Crystal record: Ag4SeSO8 (F222)

This crystal was built from Ag2SO4 (Fddd) by replacing 50% of the S by Se in an ordered pattern.

Structure relaxed by r2SCAN in the program VASP. Also run on that structure: the hybrid B3LYP (VASP). Relaxed separately: PBEsol (VASP).

Computing times, on virtual CPUs of a shared Intel Xeon server
Method | k-points | One run
r2SCAN (VASP) | 6×6×6 | not given
r2SCAN (GPAW) | 6×6×6 | 27 min on 8 CPUs
PBEsol (VASP) | 6×6×6 | not given
mBJ (VASP) | 6×6×6 | not given
B3LYP (VASP) | 3×3×3 | not given
One run is the wall time to compute the 14-atom cell from scratch, at fixed geometry with those k-points, plus any analysis of its bands, orbitals and charges, which differs between methods.

The formation energy's elemental references include the S8 molecule.

data_Ag4SeSO8
_symmetry_space_group_name_H-M 'F222'
_symmetry_Int_Tables_number 22
_cell_length_a 5.69
_cell_length_b 11.021
_cell_length_c 12.691
_cell_angle_alpha 90
_cell_angle_beta 90
_cell_angle_gamma 90
loop_
_atom_site_label
_atom_site_fract_x
_atom_site_fract_y
_atom_site_fract_z
O1 0.0848 0.1603 0.325
O2 0.3521 0.0791 0.5678
Se1 0.25 0.25 0.25
S1 0 0 0
Ag1 0.25 0.0507 0.75
Ag2 0 0.3024 0

Ag has 6 O at 2.31 to 2.74 Å; Se has 4 O at 1.66 Å; S has 4 O at 1.49 Å.

Band gap (eV): r2SCAN gives 1.11, B3LYP gives 2.71, PBEsol gives 0.49
Formation energy (eV/atom): r2SCAN gives −0.789, PBEsol gives −0.684
Volume per atom (Å³): r2SCAN gives 14.21, PBEsol gives 13.99
Harmonic-mean electron mass (m_e): r2SCAN gives 0.417, PBEsol gives 0.423
Harmonic-mean hole mass (m_e): r2SCAN gives 1.44, PBEsol gives 1.23

In r2SCAN the gap is indirect; the valence edge is mainly Ag d and O p; the conduction edge is mainly Ag s and O s. mBJ in the program VASP disagrees on the harmonic-mean hole mass, giving 2.87 m_e.

At 0 K, the machine-learned potential SevenNet-l3i5 finds a vibration that is very soft or unstable.